Monoclinic VS2O6 from first principles

The starting structure is that of SnSe2O6 (P21/c), with Sn replaced by V, and Se replaced by S.

VASP relaxed the atoms and the lattice in PBE+U, with PBE PAW potentials (O, S, V_pv), a 520 eV cutoff, Gaussian smearing of 0.05 eV, U = 3.25 eV on V d and 6×3×3 k-points along the computed cell's own vectors. r2SCAN was run once at that geometry, with no U, from the same starting spins. The spins are collinear and spin–orbit coupling is left out, so no moment has an orbital part. An atom's moment is the part within a sphere round it, so the atoms' moments needn't add up to the cell's. In a test, such moments on V to Ni lay typically 0.2 to 0.4 μB from measured ordered moments. In a test, a search of spin orders like the one below ended with antiparallel spins for three in four known antiferromagnets, and with parallel ones for seven in eight ferromagnets.

Computing times, on virtual CPUs of a shared server
Method | k-points | Work | Runs | Total CPU time
PBE+U (VASP) | 6×3×3 | 1 cell of 18 atoms, relaxed | 8 | 1.7 h
r2SCAN (VASP) | 6×3×3 | 1 cell of 18 atoms, fixed geometry | 1 | 41 min
A total includes any relaxation, mostly from another method's geometry, and further runs for band edges, spin states, other properties or references, whose cells and meshes can differ.

The atoms moved far, or the cell changed much in shape, as it relaxed. So its bonds may not be those of the starting structure. The PBE+U formation energy is against the pure elements, each relaxed by the same method but with no U on V. It includes the fitted corrections of Wang et al. (2021) that the Materials Project uses: −0.687 eV for each O and −1.700 eV for each V. In a test on known compounds, such values lay typically 0.05 eV per atom from measured enthalpies, and over 0.18 in one case of ten. It doesn't show whether the crystal is stable against other compounds.

The crystal is monoclinic, P21/c (No. 14), with a = 5.068 Å, b = 7.222 Å, c = 8.947 Å, β = 123.7°. These and the sites are of the conventional cell, and the computed one has 18 atoms.

Element | Site | Position | Spin moment in PBE+U (μB) | Spin moment in r2SCAN (μB)
O | 4e | 0.3777, 0.1819, 0.1055 | −0.03 | −0.04
O | 4e | 0.2205, 0.3818, 0.2595 | −0.01 | −0.01
O | 4e | 0.8480, 0.1636, 0.0435 | −0.01 | −0.01
S | 4e | 0.1999, 0.1777, 0.2046 | 0.01 | 0.01
V | 2b | 1/2, 0, 0 | 1.06 | 1.06

Net spin moment of the 18-atom cell: PBE+U gives 2.00 μB, r2SCAN gives 2.00 μB
Formation energy: PBE+U gives −1.855 eV/atom
Volume: PBE+U gives 15.14 Å³ per atom

In PBE+U the state given has parallel spins, and a gap at the computed k-points. Its spins started with sizes of 3 μB on V. The crystal was first relaxed from a start with parallel spins, and one other pattern of signs was then tried at that geometry. The first state is the one given. The other had antiparallel spins that cancel, and lay 2 meV per atom of V above it. So small a difference leaves the true order open. The relaxation kept the symmetry of the atoms and their starting spins. Any distortions of under 0.02 Å were then averaged out.